SrLaNO (R3m)

This crystal was modelled from BaLaNO (R3m) by replacing Ba by Sr.

Method
We optimised the atoms and lattice with plane-wave HSE06 in VASP, keeping the symmetry. We then ran RPA@r2SCAN (VASP) on the result. For comparison we relaxed it with r2SCAN (VASP).

Computing times, on virtual CPUs of a shared AMD EPYC server
Method | k-points | One run
HSE06 (VASP) | 3×3×3 | 6.1 min on 1 CPU
r2SCAN (VASP) | 10×10×10 | 2.3 min on 4 CPUs
LC-ωPBE (VASP) | 4×4×4 | 13 min on 4 CPUs
RPA@r2SCAN (VASP) | n/a | 33 min on 16 CPUs
One run is the wall time to compute the 4-atom cell from scratch, at fixed geometry with those k-points, plus any analysis of its bands, orbitals and charges, which differs between methods. Semilocal runs correct the energies, forces and stresses of HSE06 (VASP) and LC-ωPBE (VASP) for a coarse k-mesh, and a single run's time leaves them out. The RPA's time for a cell covers about twenty starts of its program, on the primitive cell and several k-meshes, which count as one run.

The RPA's numerical error is about 5 meV per atom in a crystal with a clear gap and 15 in one without, or at times three times that, so it doesn't resolve smaller differences. The HSE06 k-mesh is coarse, which can put its gap about 0.1 eV off.

Structure
data_SrLaNO
_symmetry_space_group_name_H-M 'R3m'
_symmetry_Int_Tables_number 160
_cell_length_a 3.71
_cell_length_b 3.71
_cell_length_c 18.148
_cell_angle_alpha 90
_cell_angle_beta 90
_cell_angle_gamma 120
loop_
_atom_site_label
_atom_site_fract_x
_atom_site_fract_y
_atom_site_fract_z
N1 0 0 0.7636
O1 0 0 0.252
Sr1 0 0 0.0012
La1 0 0 0.4977

Sr has 3 N at 2.76 and 3 O at 2.61 Å; La has 3 N at 2.47 and 3 O at 2.67 Å.

Properties
Method | Band gap (eV) | Formation energy (eV/atom) | Volume per atom (Å³) | Harmonic-mean electron mass (m_e)
HSE06 | 2.68 | −2.095 | 18.03 | n/a
r2SCAN | 1.95 | −2.282 | 18.14 | 0.606
RPA@r2SCAN | n/a | −2.153 | n/a | n/a

In HSE06 the gap is direct. LC-ωPBE typically makes a semiconductor's gap 4.5 eV too wide. The hybrid LC-ωPBE in the program VASP disagrees on the band gap, giving 7.73 eV.

Stability
At 0 K, the machine-learned potential MACE-MPA-0+D3(BJ) finds no imaginary vibration in a supercell of 32 atoms.